Magnetic moments of Cr5Tl2Sn (F222)

The starting structure is that of Ta5Ga2Sn (Fmmm), with Ta replaced by Cr, and Ga replaced by Tl.

VASP relaxed the atoms and the lattice in PBE, with PBE PAW potentials (Cr_pv, Sn_d, Tl_d), a 520 eV cutoff, Gaussian smearing of 0.1 eV and 5×5×5 k-points along the computed cell's own vectors. The spins are collinear and spin–orbit coupling is left out, so no moment has an orbital part. An atom's moment is the part within a sphere round it, so the atoms' moments needn't add up to the cell's. In a test, such moments on V to Ni lay typically 0.2 to 0.4 μB from measured ordered moments. In a test, a search of spin orders like the one below ended with antiparallel spins for three in four known antiferromagnets, and with parallel ones for seven in eight ferromagnets.

Computing times, on virtual CPUs of a shared Intel Xeon server
Method | k-points | Work | Runs | Total CPU time
PBE (VASP) | 5×5×5 | 1 cell of 16 atoms, relaxed | 21 | 30 h
A total includes any relaxation, mostly from another method's geometry, and further runs for band edges, spin states, other properties or references, whose cells and meshes can differ.

A machine-learned potential finds that the relaxed structure, once disturbed, distorts and gains about 113 meV per atom or more. The PBE formation energy is against the pure elements, each relaxed by the same method, and has no fitted corrections. In a test on known compounds, such values lay typically 0.05 eV per atom from measured enthalpies, and over 0.18 in one case of ten.

Property | Method and value
Net spin moment of the 16-atom cell | PBE gives 0.00 μB
Formation energy | PBE gives 0.542 eV/atom
Volume | PBE gives 18.50 Å³ per atom

In PBE the state given has antiparallel spins that cancel, and no gap or one of under 0.1 eV. Its spins started with sizes of 3 μB on Cr. The crystal was first relaxed from a start with parallel spins, and two other patterns of signs were then tried at that geometry. The lower lay 76 meV per atom of Cr below the first state, so it was relaxed in its turn and is the one given. The first had no atom with a moment of 0.1 μB or more, with a net moment of 0.00 μB for this cell. An order that wasn't tried may lie lower. The relaxation kept the symmetry of the atoms and their starting spins. Any distortions of under 0.02 Å were then averaged out. The crystal started in the space group Fmmm and ended in F222. That change may belong to this one state at 0 K, and need not be seen in a sample.

As the formation energy is positive, the crystal is unstable against its elements in this method.

The crystal is orthorhombic (F222). Its 16-atom cell in POSCAR format:
Cr5Tl2Sn
1.0
5.3411 0 0
-2.6705 -7.5293 0
-2.6705 0 -7.3603
Cr Sn Tl
10 2 4
Direct
0.7362 0.17 0.328
0.2382 0.83 0.672
0.7427 0.6819 0.8268
0.234 0.3181 0.1732
0.9392 0.6819 0.1732
0.0841 0.3181 0.8268
0.4337 0.17 0.672
0.5918 0.83 0.328
0.7496 0 0
0.2504 0 0
0.1696 0 0.3393
0.8304 0 0.6607
0.25 0.5 0.5
0.75 0.5 0.5
0.3273 0.6545 0
0.6727 0.3455 0

Spin moments in μB, in the same order of atoms:
PBE: 3.25 3.25 −3.25 −3.25 3.25 3.25 −3.25 −3.25 3.07 −3.07 0.00 0.00 0.00 0.00 0.00 0.00